Relaxed structures: HgGaCl4

A uniaxial stress strained HgGaCl4 along [100]. Positive strain is tensile. Indices refer to the conventional cell of the ordered crystal (P-1). The atoms and the rest of the lattice relaxed, so that the only stress is the imposed one.

HgGaCl4 (P-1), relaxed in HSE06+D3 (VASP):
{"group": "P-1", "cell": {"a": 6.544, "b": 6.724, "c": 9.433, "alpha": 83.3, "beta": 74.76, "gamma": 61.73}, "sites": [["Cl", "2i", 0.1295, 0.809, 0.6717], ["Cl", "2i", 0.2556, 0.4443, 0.3261], ["Cl", "2i", 0.3269, 0.826, 0.9967], ["Cl", "2i", 0.3969, 0.1611, 0.6855], ["Ga", "2i", 0.3796, 0.8509, 0.7597], ["Hg", "2i", 0.0617, 0.4848, 0.1212]]}

HgGaCl4 (P-1), relaxed in r2SCAN+D3(BJ) (VASP):
{"group": "P-1", "cell": {"a": 6.363, "b": 6.402, "c": 9.291, "alpha": 83.33, "beta": 74.2, "gamma": 61.88}, "sites": [["Cl", "2i", 0.1098, 0.83, 0.6687], ["Cl", "2i", 0.2509, 0.4668, 0.3342], ["Cl", "2i", 0.3279, 0.8329, 0.9935], ["Cl", "2i", 0.4185, 0.1709, 0.6751], ["Ga", "2i", 0.3848, 0.8521, 0.7511], ["Hg", "2i", 0.0639, 0.4884, 0.1216]]}

HgGaCl4 (P-1), relaxed in LDA (SIESTA):
{"group": "P-1", "cell": {"a": 6.054, "b": 6.18, "c": 9.094, "alpha": 81.96, "beta": 71.82, "gamma": 61.72}, "sites": [["Cl", "2i", 0.0714, 0.8438, 0.67], ["Cl", "2i", 0.2481, 0.4945, 0.3421], ["Cl", "2i", 0.3287, 0.8321, 0.9967], ["Cl", "2i", 0.4215, 0.1772, 0.6653], ["Ga", "2i", 0.3776, 0.8455, 0.7451], ["Hg", "2i", 0.0727, 0.5, 0.1185]]}

HgGaCl4 (P-1), -2.4% uniaxial strain along [100], relaxed in HSE06+D3 (VASP):
{"group": "P-1", "cell": {"a": 6.388, "b": 6.712, "c": 9.464, "alpha": 83.72, "beta": 75.06, "gamma": 62.35}, "sites": [["Cl", "2i", 0.1155, 0.8147, 0.6732], ["Cl", "2i", 0.2591, 0.449, 0.3266], ["Cl", "2i", 0.329, 0.8265, 0.9946], ["Cl", "2i", 0.4016, 0.1588, 0.6847], ["Ga", "2i", 0.3779, 0.8513, 0.7587], ["Hg", "2i", 0.0617, 0.4871, 0.1211]]}

HgGaCl4 (P-1), -2.4% uniaxial strain along [100], relaxed in rev-vdW-DF2 (VASP):
{"group": "P-1", "cell": {"a": 6.206, "b": 6.472, "c": 9.322, "alpha": 83.73, "beta": 74.37, "gamma": 62.68}, "sites": [["Cl", "2i", 0.0893, 0.8367, 0.6699], ["Cl", "2i", 0.2589, 0.4699, 0.3372], ["Cl", "2i", 0.3298, 0.8317, 0.9935], ["Cl", "2i", 0.4205, 0.1673, 0.6746], ["Ga", "2i", 0.3787, 0.8528, 0.7508], ["Hg", "2i", 0.0636, 0.493, 0.1228]]}

HgGaCl4 (P-1), -2.4% uniaxial strain along [100], relaxed in r2SCAN+D3(BJ) (VASP):
{"group": "P-1", "cell": {"a": 6.209, "b": 6.44, "c": 9.316, "alpha": 83.63, "beta": 74.41, "gamma": 62.42}, "sites": [["Cl", "2i", 0.0964, 0.8323, 0.6701], ["Cl", "2i", 0.2555, 0.4697, 0.3348], ["Cl", "2i", 0.3297, 0.832, 0.992], ["Cl", "2i", 0.4194, 0.1662, 0.6743], ["Ga", "2i", 0.3819, 0.851, 0.7507], ["Hg", "2i", 0.0618, 0.4922, 0.1222]]}

HgGaCl4 (P-1), -2.4% uniaxial strain along [100], relaxed in LDA (SIESTA):
{"group": "P-1", "cell": {"a": 5.91, "b": 6.238, "c": 9.118, "alpha": 82.09, "beta": 71.72, "gamma": 62.42}, "sites": [["Cl", "2i", 0.0594, 0.8448, 0.6717], ["Cl", "2i", 0.2548, 0.494, 0.3418], ["Cl", "2i", 0.33, 0.8332, 0.9959], ["Cl", "2i", 0.4195, 0.174, 0.6639], ["Ga", "2i", 0.3742, 0.8457, 0.7454], ["Hg", "2i", 0.0704, 0.5038, 0.119]]}

HgGaCl4 (P-1), -1.2% uniaxial strain along [100], relaxed in HSE06+D3 (VASP):
{"group": "P-1", "cell": {"a": 6.467, "b": 6.727, "c": 9.455, "alpha": 83.37, "beta": 74.78, "gamma": 62.0}, "sites": [["Cl", "2i", 0.1231, 0.8126, 0.6726], ["Cl", "2i", 0.2565, 0.4455, 0.3264], ["Cl", "2i", 0.3279, 0.8262, 0.9957], ["Cl", "2i", 0.3998, 0.1604, 0.6852], ["Ga", "2i", 0.379, 0.8517, 0.7593], ["Hg", "2i", 0.0613, 0.4855, 0.1212]]}

HgGaCl4 (P-1), -1.2% uniaxial strain along [100], relaxed in rev-vdW-DF2 (VASP):
{"group": "P-1", "cell": {"a": 6.282, "b": 6.441, "c": 9.318, "alpha": 83.58, "beta": 74.23, "gamma": 62.37}, "sites": [["Cl", "2i", 0.0971, 0.8356, 0.6691], ["Cl", "2i", 0.2548, 0.4698, 0.3369], ["Cl", "2i", 0.3293, 0.8319, 0.9941], ["Cl", "2i", 0.4219, 0.1692, 0.675], ["Ga", "2i", 0.3815, 0.8526, 0.751], ["Hg", "2i", 0.0632, 0.4913, 0.1229]]}

HgGaCl4 (P-1), -1.2% uniaxial strain along [100], relaxed in r2SCAN+D3(BJ) (VASP):
{"group": "P-1", "cell": {"a": 6.285, "b": 6.418, "c": 9.305, "alpha": 83.5, "beta": 74.34, "gamma": 62.17}, "sites": [["Cl", "2i", 0.103, 0.8312, 0.6694], ["Cl", "2i", 0.2534, 0.4682, 0.3344], ["Cl", "2i", 0.3288, 0.8326, 0.9927], ["Cl", "2i", 0.4189, 0.1686, 0.6748], ["Ga", "2i", 0.3831, 0.8517, 0.751], ["Hg", "2i", 0.063, 0.4902, 0.1219]]}

HgGaCl4 (P-1), -1.2% uniaxial strain along [100], relaxed in LDA (SIESTA):
{"group": "P-1", "cell": {"a": 5.982, "b": 6.209, "c": 9.107, "alpha": 81.99, "beta": 71.76, "gamma": 62.04}, "sites": [["Cl", "2i", 0.0651, 0.8448, 0.6709], ["Cl", "2i", 0.2512, 0.4942, 0.3421], ["Cl", "2i", 0.3293, 0.8327, 0.9962], ["Cl", "2i", 0.4207, 0.1757, 0.6645], ["Ga", "2i", 0.3759, 0.8458, 0.7451], ["Hg", "2i", 0.0716, 0.5016, 0.1188]]}

HgGaCl4 (P-1), +1.2% uniaxial strain along [100], relaxed in HSE06+D3 (VASP):
{"group": "P-1", "cell": {"a": 6.624, "b": 6.727, "c": 9.406, "alpha": 83.22, "beta": 74.71, "gamma": 61.42}, "sites": [["Cl", "2i", 0.1367, 0.8046, 0.6704], ["Cl", "2i", 0.2543, 0.4432, 0.326], ["Cl", "2i", 0.3258, 0.8259, 0.9977], ["Cl", "2i", 0.3939, 0.1617, 0.6856], ["Ga", "2i", 0.3803, 0.8498, 0.7599], ["Hg", "2i", 0.0619, 0.4843, 0.1212]]}

HgGaCl4 (P-1), +1.2% uniaxial strain along [100], relaxed in rev-vdW-DF2 (VASP):
{"group": "P-1", "cell": {"a": 6.409, "b": 6.435, "c": 9.285, "alpha": 74.13, "beta": 83.37, "gamma": 61.78}, "sites": [["Cl", "2i", 0.1679, 0.6725, 0.0041], ["Cl", "2i", 0.168, 0.8905, 0.3325], ["Cl", "2i", 0.172, 0.4199, 0.6759], ["Cl", "2i", 0.469, 0.2511, 0.3363], ["Ga", "2i", 0.1481, 0.6162, 0.2484], ["Hg", "2i", 0.4889, 0.0646, 0.1225]]}

HgGaCl4 (P-1), +1.2% uniaxial strain along [100], relaxed in r2SCAN+D3(BJ) (VASP):
{"group": "P-1", "cell": {"a": 6.391, "b": 6.438, "c": 9.267, "alpha": 74.18, "beta": 83.25, "gamma": 61.6}, "sites": [["Cl", "2i", 0.1672, 0.6729, 0.0057], ["Cl", "2i", 0.172, 0.8849, 0.3323], ["Cl", "2i", 0.1721, 0.4167, 0.6756], ["Cl", "2i", 0.4664, 0.2498, 0.334], ["Ga", "2i", 0.1485, 0.6146, 0.2489], ["Hg", "2i", 0.4875, 0.0654, 0.1213]]}

HgGaCl4 (P-1), +1.2% uniaxial strain along [100], relaxed in LDA (SIESTA):
{"group": "P-1", "cell": {"a": 6.126, "b": 6.159, "c": 9.079, "alpha": 81.81, "beta": 71.79, "gamma": 61.41}, "sites": [["Cl", "2i", 0.0777, 0.8432, 0.6689], ["Cl", "2i", 0.2456, 0.4932, 0.3423], ["Cl", "2i", 0.328, 0.8316, 0.9973], ["Cl", "2i", 0.421, 0.1797, 0.6661], ["Ga", "2i", 0.3789, 0.8459, 0.745], ["Hg", "2i", 0.0741, 0.4972, 0.1182]]}

HgGaCl4 (P-1), +2.4% uniaxial strain along [100], relaxed in HSE06+D3 (VASP):
{"group": "P-1", "cell": {"a": 6.702, "b": 6.738, "c": 9.399, "alpha": 83.04, "beta": 74.44, "gamma": 61.14}, "sites": [["Cl", "2i", 0.1446, 0.8004, 0.6701], ["Cl", "2i", 0.2519, 0.4412, 0.3255], ["Cl", "2i", 0.3245, 0.8257, 0.9991], ["Cl", "2i", 0.3919, 0.1619, 0.6864], ["Ga", "2i", 0.3817, 0.8487, 0.7607], ["Hg", "2i", 0.0616, 0.4836, 0.1211]]}

HgGaCl4 (P-1), +2.4% uniaxial strain along [100], relaxed in rev-vdW-DF2 (VASP):
{"group": "P-1", "cell": {"a": 6.396, "b": 6.511, "c": 9.265, "alpha": 74.04, "beta": 83.27, "gamma": 61.53}, "sites": [["Cl", "2i", 0.1678, 0.6733, 0.0031], ["Cl", "2i", 0.1699, 0.8838, 0.3333], ["Cl", "2i", 0.1736, 0.4189, 0.6764], ["Cl", "2i", 0.468, 0.2491, 0.336], ["Ga", "2i", 0.1483, 0.6146, 0.2481], ["Hg", "2i", 0.4877, 0.065, 0.1225]]}

HgGaCl4 (P-1), +2.4% uniaxial strain along [100], relaxed in r2SCAN+D3(BJ) (VASP):
{"group": "P-1", "cell": {"a": 6.378, "b": 6.514, "c": 9.247, "alpha": 74.1, "beta": 83.2, "gamma": 61.42}, "sites": [["Cl", "2i", 0.1665, 0.6738, 0.0043], ["Cl", "2i", 0.1736, 0.8782, 0.3328], ["Cl", "2i", 0.1744, 0.4154, 0.6762], ["Cl", "2i", 0.4641, 0.2487, 0.3335], ["Ga", "2i", 0.1478, 0.6135, 0.2481], ["Hg", "2i", 0.4857, 0.0662, 0.1211]]}

HgGaCl4 (P-1), +2.4% uniaxial strain along [100], relaxed in LDA (SIESTA):
{"group": "P-1", "cell": {"a": 6.139, "b": 6.198, "c": 9.058, "alpha": 71.75, "beta": 81.71, "gamma": 61.2}, "sites": [["Cl", "2i", 0.1579, 0.9162, 0.3317], ["Cl", "2i", 0.1685, 0.6729, 0.0015], ["Cl", "2i", 0.1816, 0.421, 0.6665], ["Cl", "2i", 0.4923, 0.2437, 0.3422], ["Ga", "2i", 0.1539, 0.6196, 0.2547], ["Hg", "2i", 0.4955, 0.0748, 0.1181]]}

HgGaCl4 (P-1), +2.4% uniaxial strain along [100], other dimensions held, relaxed in HSE06+D3 (VASP):
{"group": "P-1", "cell": {"a": 6.702, "b": 6.756, "c": 9.453, "alpha": 82.98, "beta": 74.34, "gamma": 61.17}, "sites": [["Cl", "2i", 0.1468, 0.7996, 0.6712], ["Cl", "2i", 0.2504, 0.4395, 0.3245], ["Cl", "2i", 0.3253, 0.8256, 0.9985], ["Cl", "2i", 0.3923, 0.162, 0.687], ["Ga", "2i", 0.383, 0.8492, 0.7614], ["Hg", "2i", 0.0605, 0.4833, 0.1209]]}

HgGaCl4 (P-1), +2.4% uniaxial strain along [100], other dimensions held, relaxed in rev-vdW-DF2 (VASP):
{"group": "P-1", "cell": {"a": 6.457, "b": 6.511, "c": 9.319, "alpha": 73.83, "beta": 83.17, "gamma": 61.5}, "sites": [["Cl", "2i", 0.1685, 0.6735, 0.0031], ["Cl", "2i", 0.171, 0.4173, 0.6773], ["Cl", "2i", 0.1731, 0.8817, 0.3321], ["Cl", "2i", 0.4658, 0.2485, 0.3346], ["Ga", "2i", 0.1487, 0.6148, 0.2468], ["Hg", "2i", 0.4881, 0.0637, 0.1222]]}

HgGaCl4 (P-1), +2.4% uniaxial strain along [100], other dimensions held, relaxed in r2SCAN+D3(BJ) (VASP):
{"group": "P-1", "cell": {"a": 6.435, "b": 6.514, "c": 9.306, "alpha": 73.84, "beta": 83.02, "gamma": 61.31}, "sites": [["Cl", "2i", 0.1675, 0.6744, 0.0048], ["Cl", "2i", 0.1711, 0.413, 0.6768], ["Cl", "2i", 0.1782, 0.8759, 0.3319], ["Cl", "2i", 0.4632, 0.2475, 0.332], ["Ga", "2i", 0.1494, 0.6138, 0.2473], ["Hg", "2i", 0.4867, 0.0648, 0.1207]]}

HgGaCl4 (P-1), +2.4% uniaxial strain along [100], other dimensions held, relaxed in LDA (SIESTA):
{"group": "P-1", "cell": {"a": 6.2, "b": 6.215, "c": 9.112, "alpha": 81.56, "beta": 71.38, "gamma": 61.12}, "sites": [["Cl", "2i", 0.0857, 0.8375, 0.6694], ["Cl", "2i", 0.2435, 0.4911, 0.3405], ["Cl", "2i", 0.326, 0.8302, 0.9986], ["Cl", "2i", 0.419, 0.177, 0.6672], ["Ga", "2i", 0.3797, 0.8446, 0.7466], ["Hg", "2i", 0.0731, 0.4972, 0.1178]]}
